Relaxed structures: WPt3Cu2

In WPt3Cu2, every Pt atom was replaced by Ru or Pd. Each began in the structure of WPt3Cu2, and the atoms and the lattice relaxed within its symmetry.

WPt3Cu2 (P4/mmm), relaxed in rVV10 (VASP):
{"group": "P4/mmm", "cell": {"a": 2.838, "c": 11.108}, "sites": [["Cu", "2g", 0, 0, 0.3416], ["Pt", "1d", 0.5, 0.5, 0.5], ["Pt", "2h", 0.5, 0.5, 0.1732], ["W", "1a", 0, 0, 0]]}

WPt3Cu2 (P4/mmm), relaxed in MS-PBEl (VASP):
{"group": "P4/mmm", "cell": {"a": 2.758, "c": 10.921}, "sites": [["Cu", "2g", 0, 0, 0.3414], ["Pt", "1d", 0.5, 0.5, 0.5], ["Pt", "2h", 0.5, 0.5, 0.1738], ["W", "1a", 0, 0, 0]]}

WPt3Cu2 (P4/mmm), relaxed in r2SCAN+SOC (our DFT code):
{"group": "P4/mmm", "cell": {"a": 2.778, "c": 10.926}, "sites": [["Cu", "2g", 0, 0, 0.3421], ["Pt", "1d", 0.5, 0.5, 0.5], ["Pt", "2h", 0.5, 0.5, 0.1741], ["W", "1a", 0, 0, 0]]}

WPt3Cu2 (P4/mmm), relaxed in HSE06 (our DFT code):
{"group": "P4/mmm", "cell": {"a": 2.769, "c": 11.025}, "sites": [["Cu", "2g", 0, 0, 0.341], ["Pt", "1d", 0.5, 0.5, 0.5], ["Pt", "2h", 0.5, 0.5, 0.1722], ["W", "1a", 0, 0, 0]]}

WRu3Cu2 (P4/mmm), relaxed in PBEsol (our DFT code):
{"group": "P4/mmm", "cell": {"a": 2.732, "c": 10.632}, "sites": [["Cu", "2g", 0, 0, 0.3415], ["Ru", "1d", 0.5, 0.5, 0.5], ["Ru", "2h", 0.5, 0.5, 0.1765], ["W", "1a", 0, 0, 0]]}

WRu3Cu2 (P4/mmm), relaxed in r2SCAN+SOC (our DFT code):
{"group": "P4/mmm", "cell": {"a": 2.75, "c": 10.63}, "sites": [["Cu", "2g", 0, 0, 0.3416], ["Ru", "1d", 0.5, 0.5, 0.5], ["Ru", "2h", 0.5, 0.5, 0.1765], ["W", "1a", 0, 0, 0]]}

WRu3Cu2 (P4/mmm), relaxed in HSE06 (our DFT code):
{"group": "P4/mmm", "cell": {"a": 2.698, "c": 11.063}, "sites": [["Cu", "2g", 0, 0, 0.3388], ["Ru", "1d", 0.5, 0.5, 0.5], ["Ru", "2h", 0.5, 0.5, 0.1708], ["W", "1a", 0, 0, 0]]}

WPd3Cu2 (P4/mmm), relaxed in PBEsol (our DFT code):
{"group": "P4/mmm", "cell": {"a": 2.767, "c": 10.672}, "sites": [["Cu", "2g", 0, 0, 0.3428], ["Pd", "1d", 0.5, 0.5, 0.5], ["Pd", "2h", 0.5, 0.5, 0.1778], ["W", "1a", 0, 0, 0]]}

WPd3Cu2 (P4/mmm), relaxed in rVV10 (VASP):
{"group": "P4/mmm", "cell": {"a": 2.834, "c": 10.924}, "sites": [["Cu", "2g", 0, 0, 0.3424], ["Pd", "1d", 0.5, 0.5, 0.5], ["Pd", "2h", 0.5, 0.5, 0.1771], ["W", "1a", 0, 0, 0]]}

WPd3Cu2 (P4/mmm), relaxed in MS-PBEl (VASP):
{"group": "P4/mmm", "cell": {"a": 2.781, "c": 10.66}, "sites": [["Cu", "2g", 0, 0, 0.3425], ["Pd", "1d", 0.5, 0.5, 0.5], ["Pd", "2h", 0.5, 0.5, 0.1772], ["W", "1a", 0, 0, 0]]}

WPd3Cu2 (P4/mmm), relaxed in r2SCAN+SOC (our DFT code):
{"group": "P4/mmm", "cell": {"a": 2.785, "c": 10.708}, "sites": [["Cu", "2g", 0, 0, 0.3431], ["Pd", "1d", 0.5, 0.5, 0.5], ["Pd", "2h", 0.5, 0.5, 0.1782], ["W", "1a", 0, 0, 0]]}

WPd3Cu2 (P4/mmm), relaxed in HSE06 (our DFT code):
{"group": "P4/mmm", "cell": {"a": 2.783, "c": 10.813}, "sites": [["Cu", "2g", 0, 0, 0.3418], ["Pd", "1d", 0.5, 0.5, 0.5], ["Pd", "2h", 0.5, 0.5, 0.1752], ["W", "1a", 0, 0, 0]]}

WRu3Cu2 (P4/mmm), held on the lattice of WPt3Cu2, relaxed in r2SCAN (our DFT code):
{"group": "P4/mmm", "cell": {"a": 2.781, "c": 10.919}, "sites": [["Cu", "2g", 0, 0, 0.3406], ["Ru", "1d", 0.5, 0.5, 0.5], ["Ru", "2h", 0.5, 0.5, 0.1729], ["W", "1a", 0, 0, 0]]}

WRu3Cu2 (P4/mmm), held on the lattice of WPt3Cu2, relaxed in PBEsol (our DFT code):
{"group": "P4/mmm", "cell": {"a": 2.768, "c": 10.865}, "sites": [["Cu", "2g", 0, 0, 0.3407], ["Ru", "1d", 0.5, 0.5, 0.5], ["Ru", "2h", 0.5, 0.5, 0.1735], ["W", "1a", 0, 0, 0]]}

WRu3Cu2 (P4/mmm), held on the lattice of WPt3Cu2, relaxed in r2SCAN+SOC (our DFT code):
{"group": "P4/mmm", "cell": {"a": 2.778, "c": 10.926}, "sites": [["Cu", "2g", 0, 0, 0.3405], ["Ru", "1d", 0.5, 0.5, 0.5], ["Ru", "2h", 0.5, 0.5, 0.173], ["W", "1a", 0, 0, 0]]}

WRu3Cu2 (P4/mmm), held on the lattice of WPt3Cu2, relaxed in HSE06 (our DFT code):
{"group": "P4/mmm", "cell": {"a": 2.769, "c": 11.029}, "sites": [["Cu", "2g", 0, 0, 0.339], ["Ru", "1d", 0.5, 0.5, 0.5], ["Ru", "2h", 0.5, 0.5, 0.169], ["W", "1a", 0, 0, 0]]}
